Crystal record: Rh4NiCu (P3m1)

Rh4NiCu was built from Co4NiCu (P3m1; itself made from Co by substitution) by replacing Co by Rh.

Structure relaxed by r2SCAN in the program VASP. Relaxed separately: PBEsol (VASP), the machine-learned potential PET-OMat-S and TM (VASP).

Computing times, on virtual CPUs of a shared Intel Xeon server
Method | k-points | One run
r2SCAN (VASP) | 17×17×3 | not given
PBEsol (VASP) | 17×17×3 | not given
SCAN (VASP) | 17×17×3 | not given
TM (VASP) | 17×17×3 | not given
PET-OMat-S | n/a | under 1 s on 1 CPU
PBEsol+DMFT (w2dynamics) | 22×22×4 | 14 min on 16 CPUs
One run is the wall time to compute the 6-atom cell from scratch, at fixed geometry with those k-points, plus any analysis of its bands, orbitals and charges, which differs between methods. DMFT's k-points and times are for primitive cells, which can have fewer atoms, and one run covers its bands and all the iterations of its loop.

r2SCAN tends to overstate a metal's moments. Optical values are for the mean permittivity over polarisations, from direct transitions, broadened by 0.1 eV or more, and lack excitons, local fields and phonons. They have a k-mesh of their own (28×28×6), which can leave them a few per cent off. Free electrons have Gaussian fillings of 0.2 eV here, and an assumed damping of 0.1 eV. In tests on known metals, the reflectance of orange or red light was typically 5 points off, but up to 30 in coloured ones such as copper and gold. In tests on known crystals, the index and extinction at 193 nm were typically 0.1 off, and at times 0.6. TM is Tao and Mo's meta-GGA, which comes from an expansion of the density matrix. The density of states is a broadened average over interpolated bands, and can be 20% or more from the value at the Fermi level itself. The spins were started parallel, and another order may lie lower.

The crystal is trigonal (P3m1). Its primitive cell in POSCAR format:
Rh4NiCu
1.0
2.6714 0 0
-1.3357 2.3135 0
0 0 12.7933
Rh Ni Cu
4 1 1
Direct
0.6667 0.3333 0.079
0 0 0.2517
0.6667 0.3333 0.4254
0.6667 0.3333 0.745
0 0 0.5867
0 0 0.9123

At 0 K, PET-OMat-S finds no imaginary vibration at the zone centre. In r2SCAN it is unstable against its elements.

Property | r2SCAN | PBEsol | PET-OMat-S | TM
Formation energy (eV/atom) | 0.066 | 0.083 | 0.074 | 0.086
Spin moment per atom (μB) | 0.59 | 0.24 | n/a | 0.28
Volume per atom (Å³) | 13.18 | 12.86 | 13.38 | 13.03
Reflectance at 589 nm (%) | 70.6 | 72.4 | n/a | n/a
Refractive index at 589 nm | 2.82 | 2.78 | n/a | n/a
Extinction coefficient at 193 nm | 2.01 | 2.04 | n/a | n/a
Bulk modulus (GPa) | n/a | n/a | 209 | n/a
Density of states at E_F (states/eV per atom) | 1.18 | 1.50 | n/a | 1.41

It has no band gap in r2SCAN, and the states at the Fermi level are mainly Rh d. Dynamical mean-field theory (PBEsol+DMFT in w2dynamics; U = 8.5 eV and J = 0.93 eV on Ni d; U = 4.5 eV and J = 0.67 eV on Rh d) describes the paramagnet at 600 K. Such results depend on U and J. The paramagnet is a Fermi liquid. It has a mass enhancement of 1.5 and no large unscreened d moment.